Computed properties of AuAgSn (Imm2)

This crystal was modelled from AuInSn (Pmn21) by replacing In by Ag.

Method
Our DFT code relaxed the cell in r2SCAN, with our DFT code's soft PAW datasets, plane waves to 500 eV, Gaussian smearing of 0.1 eV. A copy was also relaxed with the hybrid HSE06 (our DFT code).

Computing times, on virtual CPUs of a shared AMD EPYC server
Method | k-points | One run
r2SCAN (our DFT code) | 11×6×6 | 1.8 min on 1 CPU
r2SCAN (VASP) | 11×6×6 | not given
r2SCAN+SOC (our DFT code) | 11×6×6 | 1.8 min on 2 CPUs
HSE06 (our DFT code) | 9×5×5 | 85 s on 4 CPUs
HISS+SOC (our DFT code) | 9×5×5 | 3 min on 16 CPUs
One run is the wall time to compute the 6-atom cell from scratch, at fixed geometry with those k-points, plus any analysis of its bands, orbitals and charges, which differs between methods.

The cell's proportions changed by 58% as it relaxed. The plasma energy is the unscreened one, from the bands' slopes on the Fermi surface, which was sampled on a fine grid of its own, and not on the k-mesh. It is not the plasmon's energy, which is shifted by transitions between bands. Among metals that have been measured, Drude fits to optical data mostly come within 10% of such values for simple and noble metals. They are up to about 40% lower for transition metals and their compounds, and lower still for strongly correlated ones. The mean over directions is a root mean square. Spin-orbit coupling can matter with Au: in tests on metals with 5d elements, it lowered the plasma energy by 5% typically and 17% at most. The product ρλ of resistivity and mean free path follows from the Fermi surface alone, which was sampled on a fine grid of its own, and not on the k-mesh. It assumes one mean free path λ for all electrons, and gives neither ρ nor λ by itself. The smaller it is, the less resistivity a thin film's or wire's surfaces add. As a guide to real films it is rough: among metals that have been measured, fits to resistivity against thickness match it for some, and are larger for most, at times tenfold. The mean over directions is a harmonic one. Spin-orbit coupling can matter with Au: in tests on W and Pt, it raised ρλ by 10 to 25%. HSE06 tends to make a metal's bands too wide and its moments too large, so a GGA is often nearer to measurement.

Structure
data_AuAgSn
_symmetry_space_group_name_H-M 'Imm2'
_symmetry_Int_Tables_number 44
_cell_length_a 3.814
_cell_length_b 4.738
_cell_length_c 7.202
_cell_angle_alpha 90
_cell_angle_beta 90
_cell_angle_gamma 90
loop_
_atom_site_label
_atom_site_fract_x
_atom_site_fract_y
_atom_site_fract_z
Ag1 0 0.5 0.2138
Sn1 0.5 0 0.2903
Au1 0 0 0.0041

Properties
Method | Formation energy (eV/atom) | Volume per atom (Å³) | Drude plasma energy (mean over directions), in eV | Resistivity times mean free path, ρλ (mean over directions), in 10⁻¹⁶ Ω m²
r2SCAN | −0.041 | 21.69 | 7.02 | 11.1
HSE06 | −0.057 | 21.38 | n/a | n/a

It has no band gap in r2SCAN. It has none in HSE06 or HISS+SOC either. The machine-learned potential MACE-MPA-0 has no result, as it relaxes the crystal to another structure.

Stability
At 0 K, PBEsol in our DFT code finds an imaginary vibration in a supercell of 375 atoms, which may only come from too few k-points, though HSE06 finds no imaginary vibration at the zone centre.